Relaxed structures: HfZrCl8

In HfZrCl8, every Hf atom was replaced by Ti or Sn. Each began in the structure of HfZrCl8, and the atoms and the lattice relaxed within its symmetry.

HfZrCl8 (P2), relaxed in LDA (SIESTA):
{"group": "P2", "cell": {"a": 5.998, "b": 7.061, "c": 6.058, "beta": 108.87}, "sites": [["Cl", "2e", 0.2422, 0.3892, 0.7384], ["Cl", "2e", 0.243, 0.8744, 0.7606], ["Cl", "2e", 0.254, 0.6136, 0.2628], ["Cl", "2e", 0.2553, 0.124, 0.2335], ["Hf", "1b", 0, 0.6688, 0.5], ["Zr", "1d", 0.5, 0.3287, 0.5]]}

ZrTiCl8 (P2), relaxed in PBE+D3(BJ) (VASP):
{"group": "P2", "cell": {"a": 6.061, "b": 7.317, "c": 6.207, "beta": 107.94}, "sites": [["Cl", "2e", 0.2232, 0.8558, 0.7409], ["Cl", "2e", 0.2376, 0.3979, 0.7301], ["Cl", "2e", 0.2469, 0.6138, 0.2743], ["Cl", "2e", 0.2707, 0.1321, 0.2364], ["Ti", "1b", 0, 0.665, 0.5], ["Zr", "1d", 0.5, 0.3359, 0.5]]}

ZrTiCl8 (P2), relaxed in LDA (SIESTA):
{"group": "P2", "cell": {"a": 5.886, "b": 6.994, "c": 5.963, "beta": 108.32}, "sites": [["Cl", "2e", 0.2337, 0.8657, 0.7473], ["Cl", "2e", 0.2362, 0.3942, 0.7391], ["Cl", "2e", 0.2485, 0.6182, 0.2658], ["Cl", "2e", 0.2596, 0.1215, 0.2279], ["Ti", "1b", 0, 0.6692, 0.5], ["Zr", "1d", 0.5, 0.3318, 0.5]]}

ZrSnCl8 (P2), relaxed in LDA (SIESTA):
{"group": "P2", "cell": {"a": 6.007, "b": 7.053, "c": 6.07, "beta": 108.1}, "sites": [["Cl", "2e", 0.242, 0.3882, 0.7402], ["Cl", "2e", 0.2486, 0.8788, 0.7684], ["Cl", "2e", 0.2601, 0.122, 0.2312], ["Cl", "2e", 0.2621, 0.6122, 0.2611], ["Sn", "1b", 0, 0.6729, 0.5], ["Zr", "1d", 0.5, 0.3247, 0.5]]}

ZrTiCl8 (P2), held on the lattice of HfZrCl8, relaxed in PBE+D3(BJ) (VASP):
{"group": "P2", "cell": {"a": 6.193, "b": 7.395, "c": 6.317, "beta": 108.62}, "sites": [["Cl", "2e", 0.2188, 0.8512, 0.7393], ["Cl", "2e", 0.2407, 0.3983, 0.7247], ["Cl", "2e", 0.2426, 0.6126, 0.2787], ["Cl", "2e", 0.2757, 0.1371, 0.2384], ["Ti", "1b", 0, 0.6618, 0.5], ["Zr", "1d", 0.5, 0.3398, 0.5]]}

ZrTiCl8 (P2), held on the lattice of HfZrCl8, relaxed in LDA (SIESTA):
{"group": "P2", "cell": {"a": 5.999, "b": 7.061, "c": 6.057, "beta": 108.85}, "sites": [["Cl", "2e", 0.2287, 0.8622, 0.7463], ["Cl", "2e", 0.2388, 0.3948, 0.7339], ["Cl", "2e", 0.2448, 0.6168, 0.2701], ["Cl", "2e", 0.2652, 0.1254, 0.2292], ["Ti", "1b", 0, 0.6668, 0.5], ["Zr", "1d", 0.5, 0.3347, 0.5]]}
